SrNaN (Cmcm)

This crystal was derived from SrHN (Cmcm) by replacing H by Na.

Structure relaxed by PBEsol in the program Quantum ESPRESSO. Also run on that structure: the hybrid HSE06 (VASP). Relaxed separately: the machine-learned potential PET-MAD-S 1.6.

Computing times, on virtual CPUs of a shared Intel Xeon server
Method | k-points | One run
PBEsol (Quantum ESPRESSO) | 5×5×4 | 1.9 min on 1 CPU
r2SCAN (GPAW) | 5×5×4 | not given
HSE06 (VASP) | 3×3×2 | not given
PET-MAD-S 1.6 | n/a | under 1 s on 1 CPU
One run is the wall time to compute the 6-atom cell from scratch, at fixed geometry with those k-points, plus any analysis of its bands, orbitals and charges, which differs between methods.

An atom moved by 1.0 Å as the cell relaxed, so its bonds may not be those that it was built with. The cell's proportions changed by 31% as it relaxed. A machine-learned potential finds that this structure, once disturbed, distorts and gains at least 237 meV per atom.

The crystal is orthorhombic (Cmcm). Its primitive cell in JSON:
{"lattice_angstrom": [[2.4698, -3.9493, 0.0], [2.4698, 3.9493, 0.0], [0.0, 0.0, 5.4185]], "species": ["Na", "Na", "N", "N", "Sr", "Sr"], "fractional": [[0.4829, 0.5171, 0.75], [0.5171, 0.4829, 0.25], [0.1683, 0.8317, 0.75], [0.8317, 0.1683, 0.25], [0.8356, 0.1644, 0.75], [0.1644, 0.8356, 0.25]]}

Property | PBEsol | HSE06 | PET-MAD-S 1.6
Band gap (eV) | 0.00 | 0.20 | n/a
Formation energy (eV/atom) | 0.018 | n/a | −0.042
Volume per atom (Å³) | 17.62 | n/a | 17.60
Highest TO phonon at Γ (cm⁻¹) | 320 | n/a | 337

It has no band gap in PBEsol. Local-orbital optB88-vdW in the program SIESTA disagrees on the formation energy, giving −0.309 eV/atom.

At 0 K, PBEsol finds it unstable against strain.